AgCu4S4 (P-3m1)

This crystal was derived from NaCu4S4 (P-3m1) by replacing Na by Ag.

How was it computed?
VASP relaxed the cell in r2SCAN, with PBE PAW potentials (S, Cu, Ag), a 520 eV cutoff, Gaussian smearing of 0.1 eV. A copy was also relaxed with PBEsol (VASP) and the machine-learned potential PET-OMat-S.

Computing times, on virtual CPUs of a shared Intel Xeon server
Method | k-points | One run
r2SCAN (VASP) | 9×9×3 | not given
r2SCAN (GPAW) | 9×9×3 | 2.3 min on 8 CPUs
PBEsol (VASP) | 9×9×3 | not given
rSCAN (VASP) | 9×9×3 | not given
PET-OMat-S | n/a | under 1 s on 1 CPU
One run is the wall time to compute the 9-atom cell from scratch, at fixed geometry with those k-points, plus any analysis of its bands, orbitals and charges, which differs between methods.

The formation energy's elemental references include the S8 molecule. The density of states is a broadened average over interpolated bands, and can be 20% or more from the value at the Fermi level itself.

Where are the atoms?
data_AgCu4S4
_symmetry_space_group_name_H-M 'P-3m1'
_symmetry_Int_Tables_number 164
_cell_length_a 3.805
_cell_length_b 3.805
_cell_length_c 12.073
_cell_angle_alpha 90
_cell_angle_beta 90
_cell_angle_gamma 120
loop_
_atom_site_label
_atom_site_fract_x
_atom_site_fract_y
_atom_site_fract_z
Ag1 0 0 0.5
S1 0 0 0.0868
S2 0.6667 0.3333 0.3348
Cu1 0.6667 0.3333 0.1432
Cu2 0.3333 0.6667 0.3522

What does the calculation predict?
Property | r2SCAN | PBEsol | PET-OMat-S
Formation energy (eV/atom) | −0.256 | −0.190 | −0.160
Volume per atom (Å³) | 16.82 | 16.36 | 17.18
Bulk modulus (GPa) | n/a | n/a | 80
Density of states at E_F (states/eV per atom) | 0.24 | 0.25 | n/a

It has no band gap in r2SCAN, and the states at the Fermi level are mainly Cu d and S p.

What is known of its stability?
At 0 K, PET-OMat-S finds no imaginary vibration in a supercell of 36 atoms.